Relaxed structures: Mo3Ge2Si4

Films of Mo3Ge2Si4 with (001) faces were cut to different thicknesses. Each has the bulk's composition, and bare surfaces. Indices refer to the conventional cell of the ordered crystal (C2/m). On the tetragonal axes of the simpler crystal in which Si and Ge aren't told apart, (001) is of the type {103}. The in-plane lattice was held at the bulk's, and all atoms relaxed.

The (001) surface of Mo3Ge2Si4 (C2/m), 6.2 Å film, relaxed in PBE (Quantum ESPRESSO):
9
Lattice="3.2584 0 0 -1.6292 6.3145 0 0 0 17.148" pbc="T T F"
Ge 1.629 5.512 6.413
Mo 1.629 1.334 6.631
Si 0 3.252 6.65
Si 0 0.862 8.546
Si 1.629 2.952 8.602
Mo 0 5.065 8.574
Si 1.629 0.562 10.498
Mo 0 2.481 10.517
Ge 1.629 4.617 10.735

The (001) surface of Mo3Ge2Si4 (C2/m), 12.4 Å film, relaxed in PBE (Quantum ESPRESSO):
18
Lattice="3.2584 0 0 -1.6292 6.3145 0 0 0 23.3447" pbc="T T F"
Ge 1.629 5.474 6.359
Si 0 3.216 6.644
Mo 1.629 1.291 6.669
Mo 0 5.026 8.53
Si 0 0.821 8.562
Si 1.629 2.919 8.586
Si 1.629 0.477 10.641
Mo 0 2.491 10.648
Ge 1.629 4.651 10.584
Mo 0 0.074 12.696
Si 1.629 2.088 12.704
Ge 0 4.228 12.76
Si 0 1.744 14.783
Mo 1.629 3.853 14.815
Si 0 5.96 14.758
Mo 1.629 1.273 16.676
Si 1.629 5.663 16.7
Ge 0 3.405 16.986

The (001) surface of Mo3Ge2Si4 (C2/m), 18.6 Å film, relaxed in PBE (Quantum ESPRESSO):
27
Lattice="3.2584 0 0 -1.6292 6.3145 0 0 0 29.5413" pbc="T T F"
Ge 1.629 5.475 6.361
Si 0 3.214 6.642
Mo 1.629 1.292 6.671
Mo 0 5.02 8.536
Si 0 0.816 8.559
Si 1.629 2.915 8.584
Si 1.629 0.474 10.641
Mo 0 2.482 10.648
Ge 1.629 4.643 10.578
Mo 0 0.055 12.726
Si 1.629 2.066 12.697
Ge 0 4.212 12.737
Si 0 1.708 14.772
Mo 1.629 3.815 14.771
Si 0 5.921 14.769
Mo 1.629 1.26 16.816
Ge 0 3.417 16.804
Si 1.629 5.563 16.844
Si 0 0.84 18.901
Mo 0 5.147 18.893
Ge 1.629 2.987 18.964
Si 1.629 0.499 20.983
Mo 0 2.609 21.006
Si 1.629 4.714 20.957
Mo 0 0.022 22.87
Si 0 4.415 22.899
Ge 1.629 2.155 23.18
